Relaxed structures: W4S3Te5

In W4S3Te5, every W atom was replaced by Nb, Mo or Sn. Each began in the structure of W4S3Te5, and the atoms and the lattice relaxed within its symmetry.

W4S3Te5 (Pm), relaxed in vdW-DF-cx (SIESTA):
{"group": "Pm", "cell": {"a": 5.996, "b": 3.366, "c": 14.233, "beta": 95.32}, "sites": [["S", "1a", 0.5932, 0, 0.9088], ["S", "1b", 0.368, 0.5, 0.409], ["S", "1b", 0.7513, 0.5, 0.6085], ["Te", "1a", 0.2599, 0, 0.6101], ["Te", "1a", 0.303, 0, 0.1403], ["Te", "1a", 0.8611, 0, 0.3382], ["Te", "1b", 0.0735, 0.5, 0.8367], ["Te", "1b", 0.7911, 0.5, 0.1029], ["W", "1a", 0.0009, 0, 0.9825], ["W", "1a", 0.6203, 0, 0.4949], ["W", "1b", 0.3822, 0.5, 0.9942], ["W", "1b", 0.9956, 0.5, 0.4835]]}

Nb4S3Te5 (Pm), relaxed in rev-vdW-DF2 (VASP):
{"group": "Pm", "cell": {"a": 6.072, "b": 3.527, "c": 13.686, "beta": 93.07}, "sites": [["Nb", "1a", 0.6149, 0, 0.4945], ["Nb", "1a", 0.8713, 0, 0.9851], ["Nb", "1b", 0.1188, 0.5, 0.4956], ["Nb", "1b", 0.396, 0.5, 0.9817], ["S", "1a", 0.5325, 0, 0.8778], ["S", "1b", 0.4382, 0.5, 0.3876], ["S", "1b", 0.7938, 0.5, 0.5996], ["Te", "1a", 0.2347, 0, 0.1225], ["Te", "1a", 0.3001, 0, 0.6381], ["Te", "1a", 0.9347, 0, 0.3544], ["Te", "1b", 0.0308, 0.5, 0.8451], ["Te", "1b", 0.7343, 0.5, 0.1274]]}

Nb4S3Te5 (Pm), relaxed in vdW-DF-cx (SIESTA):
{"group": "Pm", "cell": {"a": 6.083, "b": 3.531, "c": 13.741, "beta": 93.1}, "sites": [["Nb", "1a", 0.6161, 0, 0.4948], ["Nb", "1a", 0.8688, 0, 0.9847], ["Nb", "1b", 0.1206, 0.5, 0.4959], ["Nb", "1b", 0.395, 0.5, 0.9813], ["S", "1a", 0.5312, 0, 0.8775], ["S", "1b", 0.4393, 0.5, 0.3883], ["S", "1b", 0.7962, 0.5, 0.5994], ["Te", "1a", 0.2329, 0, 0.122], ["Te", "1a", 0.3021, 0, 0.6381], ["Te", "1a", 0.9359, 0, 0.3548], ["Te", "1b", 0.0291, 0.5, 0.8453], ["Te", "1b", 0.7329, 0.5, 0.1274]]}

Mo4S3Te5 (Pm), relaxed in r2SCAN+D3(BJ) (VASP):
{"group": "Pm", "cell": {"a": 6.034, "b": 3.343, "c": 14.133, "beta": 95.15}, "sites": [["Mo", "1a", 0.6204, 0, 0.4961], ["Mo", "1a", 0.9966, 0, 0.9817], ["Mo", "1b", 0.3839, 0.5, 0.9924], ["Mo", "1b", 0.998, 0.5, 0.4854], ["S", "1a", 0.5939, 0, 0.9073], ["S", "1b", 0.3685, 0.5, 0.4107], ["S", "1b", 0.7516, 0.5, 0.608], ["Te", "1a", 0.2607, 0, 0.6104], ["Te", "1a", 0.299, 0, 0.1345], ["Te", "1a", 0.8623, 0, 0.3428], ["Te", "1b", 0.0767, 0.5, 0.839], ["Te", "1b", 0.7883, 0.5, 0.1011]]}

Mo4S3Te5 (Pm), relaxed in rev-vdW-DF2 (VASP):
{"group": "Pm", "cell": {"a": 6.05, "b": 3.342, "c": 14.054, "beta": 95.29}, "sites": [["Mo", "1a", 0.6191, 0, 0.4959], ["Mo", "1a", 0.997, 0, 0.9815], ["Mo", "1b", 0.3849, 0.5, 0.9926], ["Mo", "1b", 0.9976, 0.5, 0.4848], ["S", "1a", 0.5953, 0, 0.9077], ["S", "1b", 0.3662, 0.5, 0.41], ["S", "1b", 0.7525, 0.5, 0.6093], ["Te", "1a", 0.261, 0, 0.6112], ["Te", "1a", 0.2992, 0, 0.1371], ["Te", "1a", 0.8589, 0, 0.3402], ["Te", "1b", 0.0785, 0.5, 0.8369], ["Te", "1b", 0.7899, 0.5, 0.1022]]}

Mo4S3Te5 (Pm), relaxed in vdW-DF-cx (SIESTA):
{"group": "Pm", "cell": {"a": 6.042, "b": 3.348, "c": 14.135, "beta": 95.45}, "sites": [["Mo", "1a", 0.6188, 0, 0.4949], ["Mo", "1a", 0.9963, 0, 0.9821], ["Mo", "1b", 0.3843, 0.5, 0.9932], ["Mo", "1b", 0.9983, 0.5, 0.4841], ["S", "1a", 0.5942, 0, 0.9089], ["S", "1b", 0.3662, 0.5, 0.4096], ["S", "1b", 0.7545, 0.5, 0.6081], ["Te", "1a", 0.2621, 0, 0.6109], ["Te", "1a", 0.3, 0, 0.1387], ["Te", "1a", 0.8578, 0, 0.3391], ["Te", "1b", 0.0771, 0.5, 0.8369], ["Te", "1b", 0.7904, 0.5, 0.103]]}

Sn4S3Te5 (Pm), relaxed in rev-vdW-DF2 (VASP):
{"group": "Pm", "cell": {"a": 6.871, "b": 3.967, "c": 12.467, "beta": 91.36}, "sites": [["S", "1a", 0.5839, 0, 0.8666], ["S", "1b", 0.424, 0.5, 0.3801], ["S", "1b", 0.7722, 0.5, 0.6032], ["Sn", "1a", 0.6006, 0, 0.49], ["Sn", "1a", 0.8946, 0, 0.9996], ["Sn", "1b", 0.1018, 0.5, 0.4949], ["Sn", "1b", 0.4062, 0.5, 0.9697], ["Te", "1a", 0.2576, 0, 0.1342], ["Te", "1a", 0.2814, 0, 0.6425], ["Te", "1a", 0.9305, 0, 0.3431], ["Te", "1b", 0.0415, 0.5, 0.843], ["Te", "1b", 0.7057, 0.5, 0.1425]]}

Sn4S3Te5 (Pm), relaxed in vdW-DF-cx (SIESTA):
{"group": "Pm", "cell": {"a": 6.918, "b": 3.992, "c": 12.418, "beta": 91.43}, "sites": [["S", "1a", 0.5815, 0, 0.8645], ["S", "1b", 0.4245, 0.5, 0.3788], ["S", "1b", 0.7723, 0.5, 0.6057], ["Sn", "1a", 0.6016, 0, 0.4903], ["Sn", "1a", 0.8946, 0, 0.9989], ["Sn", "1b", 0.1025, 0.5, 0.4962], ["Sn", "1b", 0.404, 0.5, 0.9692], ["Te", "1a", 0.2558, 0, 0.1342], ["Te", "1a", 0.2836, 0, 0.6443], ["Te", "1a", 0.9317, 0, 0.3439], ["Te", "1b", 0.0401, 0.5, 0.8411], ["Te", "1b", 0.7078, 0.5, 0.1422]]}

Sn4S3Te5 (Pm), held on the lattice of W4S3Te5, relaxed in r2SCAN+D3(BJ) (VASP):
{"group": "Pm", "cell": {"a": 6.005, "b": 3.357, "c": 14.287, "beta": 95.03}, "sites": [["S", "1a", 0.3987, 0, 0.8891], ["S", "1b", 0.5707, 0.5, 0.4028], ["S", "1b", 0.9191, 0.5, 0.6019], ["Sn", "1a", 0.6513, 0, 0.5331], ["Sn", "1a", 0.7988, 0, 0.9486], ["Sn", "1b", 0.1598, 0.5, 0.455], ["Sn", "1b", 0.2507, 0.5, 0.0041], ["Te", "1a", 0.3221, 0, 0.2055], ["Te", "1a", 0.3666, 0, 0.669], ["Te", "1a", 0.9476, 0, 0.2975], ["Te", "1b", 0.7127, 0.5, 0.1097], ["Te", "1b", 0.9016, 0.5, 0.793]]}

Sn4S3Te5 (Pm), held on the lattice of W4S3Te5, relaxed in rev-vdW-DF2 (VASP):
{"group": "Pm", "cell": {"a": 6.012, "b": 3.36, "c": 14.281, "beta": 95.13}, "sites": [["S", "1a", 0.377, 0, 0.8864], ["S", "1b", 0.5822, 0.5, 0.3973], ["S", "1b", 0.9329, 0.5, 0.6005], ["Sn", "1a", 0.6457, 0, 0.5341], ["Sn", "1a", 0.7827, 0, 0.9425], ["Sn", "1b", 0.172, 0.5, 0.4524], ["Sn", "1b", 0.2343, 0.5, 0.0111], ["Te", "1a", 0.3298, 0, 0.2064], ["Te", "1a", 0.3843, 0, 0.6863], ["Te", "1a", 0.9427, 0, 0.2967], ["Te", "1b", 0.717, 0.5, 0.1091], ["Te", "1b", 0.8995, 0.5, 0.7866]]}

Sn4S3Te5 (Pm), held on the lattice of W4S3Te5, relaxed in vdW-DF-cx (SIESTA):
{"group": "Pm", "cell": {"a": 5.996, "b": 3.366, "c": 14.232, "beta": 95.16}, "sites": [["S", "1a", 0.3719, 0, 0.8852], ["S", "1b", 0.582, 0.5, 0.386], ["S", "1b", 0.9279, 0.5, 0.5967], ["Sn", "1a", 0.6332, 0, 0.5295], ["Sn", "1a", 0.7839, 0, 0.9417], ["Sn", "1b", 0.1849, 0.5, 0.4558], ["Sn", "1b", 0.228, 0.5, 0.016], ["Te", "1a", 0.3326, 0, 0.2069], ["Te", "1a", 0.3874, 0, 0.6934], ["Te", "1a", 0.9463, 0, 0.3028], ["Te", "1b", 0.7222, 0.5, 0.1096], ["Te", "1b", 0.8998, 0.5, 0.7858]]}
